Relaxed structures: RhGa

Biaxial strain was applied to RhGa in the (001) plane. Positive strain is tensile. The atoms and the rest of the lattice relaxed, so that the only stress is the imposed one.

RhGa (P213), relaxed in r2SCAN (VASP):
{"group": "P2_13", "cell": {"a": 4.825}, "sites": [["Ga", "4a", 0.0924, 0.5924, 0.9076], ["Rh", "4a", 0.1061, 0.1061, 0.1061]]}

RhGa (P213), relaxed in optPBE-vdW (VASP):
{"group": "P2_13", "cell": {"a": 4.884}, "sites": [["Ga", "4a", 0.0923, 0.5923, 0.9077], ["Rh", "4a", 0.1061, 0.1061, 0.1061]]}

RhGa (P213), -2% biaxial strain in the (001) plane, relaxed in r2SCAN (VASP):
{"group": "P2_12_12_1", "cell": {"a": 4.729, "b": 4.729, "c": 4.925}, "sites": [["Ga", "4a", 0.0915, 0.5943, 0.9067], ["Rh", "4a", 0.1047, 0.1045, 0.1071]]}

RhGa (P213), -2% biaxial strain in the (001) plane, relaxed in PBEsol (VASP):
{"group": "P2_12_12_1", "cell": {"a": 4.708, "b": 4.708, "c": 4.904}, "sites": [["Ga", "4a", 0.0912, 0.5948, 0.9059], ["Rh", "4a", 0.1037, 0.1043, 0.1067]]}

RhGa (P213), -2% biaxial strain in the (001) plane, relaxed in optPBE-vdW (VASP):
{"group": "P2_12_12_1", "cell": {"a": 4.787, "b": 4.787, "c": 4.987}, "sites": [["Ga", "4a", 0.0916, 0.5938, 0.907], ["Rh", "4a", 0.1048, 0.1043, 0.1072]]}

RhGa (P213), -1% biaxial strain in the (001) plane, relaxed in r2SCAN (VASP):
{"group": "P2_12_12_1", "cell": {"a": 4.777, "b": 4.777, "c": 4.873}, "sites": [["Ga", "4a", 0.0919, 0.5934, 0.9072], ["Rh", "4a", 0.1053, 0.1052, 0.1066]]}

RhGa (P213), -1% biaxial strain in the (001) plane, relaxed in PBEsol (VASP):
{"group": "P2_12_12_1", "cell": {"a": 4.757, "b": 4.757, "c": 4.852}, "sites": [["Ga", "4a", 0.092, 0.5938, 0.9065], ["Rh", "4a", 0.1046, 0.1048, 0.1061]]}

RhGa (P213), -1% biaxial strain in the (001) plane, relaxed in optPBE-vdW (VASP):
{"group": "P2_12_12_1", "cell": {"a": 4.835, "b": 4.835, "c": 4.934}, "sites": [["Ga", "4a", 0.0919, 0.593, 0.9073], ["Rh", "4a", 0.1054, 0.1051, 0.1066]]}

RhGa (P213), +1% biaxial strain in the (001) plane, relaxed in r2SCAN (VASP):
{"group": "P2_12_12_1", "cell": {"a": 4.779, "b": 4.873, "c": 4.873}, "sites": [["Ga", "4a", 0.0921, 0.5933, 0.9086], ["Rh", "4a", 0.1058, 0.1071, 0.1072]]}

RhGa (P213), +1% biaxial strain in the (001) plane, relaxed in PBEsol (VASP):
{"group": "P2_12_12_1", "cell": {"a": 4.759, "b": 4.853, "c": 4.853}, "sites": [["Ga", "4a", 0.0923, 0.5938, 0.9078], ["Rh", "4a", 0.105, 0.1066, 0.1066]]}

RhGa (P213), +1% biaxial strain in the (001) plane, relaxed in optPBE-vdW (VASP):
{"group": "P2_12_12_1", "cell": {"a": 4.837, "b": 4.933, "c": 4.933}, "sites": [["Ga", "4a", 0.0919, 0.5928, 0.9083], ["Rh", "4a", 0.1057, 0.107, 0.1074]]}

RhGa (P213), +2% biaxial strain in the (001) plane, relaxed in r2SCAN (VASP):
{"group": "P2_12_12_1", "cell": {"a": 4.735, "b": 4.922, "c": 4.922}, "sites": [["Ga", "4a", 0.0919, 0.594, 0.9092], ["Rh", "4a", 0.1056, 0.1081, 0.1086]]}

RhGa (P213), +2% biaxial strain in the (001) plane, relaxed in PBEsol (VASP):
{"group": "P2_12_12_1", "cell": {"a": 4.715, "b": 4.901, "c": 4.901}, "sites": [["Ga", "4a", 0.0918, 0.5947, 0.9086], ["Rh", "4a", 0.1046, 0.1077, 0.1078]]}

RhGa (P213), +2% biaxial strain in the (001) plane, relaxed in optPBE-vdW (VASP):
{"group": "P2_12_12_1", "cell": {"a": 4.792, "b": 4.982, "c": 4.982}, "sites": [["Ga", "4a", 0.0915, 0.5933, 0.9089], ["Rh", "4a", 0.1054, 0.1081, 0.109]]}

RhGa (P213), +2% biaxial strain in the (001) plane, other dimensions held, relaxed in r2SCAN (VASP):
{"group": "P2_12_12_1", "cell": {"a": 4.825, "b": 4.922, "c": 4.922}, "sites": [["Ga", "4a", 0.0915, 0.5925, 0.9089], ["Rh", "4a", 0.1074, 0.1087, 0.109]]}

RhGa (P213), +2% biaxial strain in the (001) plane, other dimensions held, relaxed in PBEsol (VASP):
{"group": "P2_12_12_1", "cell": {"a": 4.805, "b": 4.901, "c": 4.901}, "sites": [["Ga", "4a", 0.0921, 0.5929, 0.9084], ["Rh", "4a", 0.1065, 0.1079, 0.1081]]}

RhGa (P213), +2% biaxial strain in the (001) plane, other dimensions held, relaxed in optPBE-vdW (VASP):
{"group": "P2_12_12_1", "cell": {"a": 4.884, "b": 4.982, "c": 4.982}, "sites": [["Ga", "4a", 0.0916, 0.5917, 0.909], ["Rh", "4a", 0.1076, 0.1087, 0.1093]]}
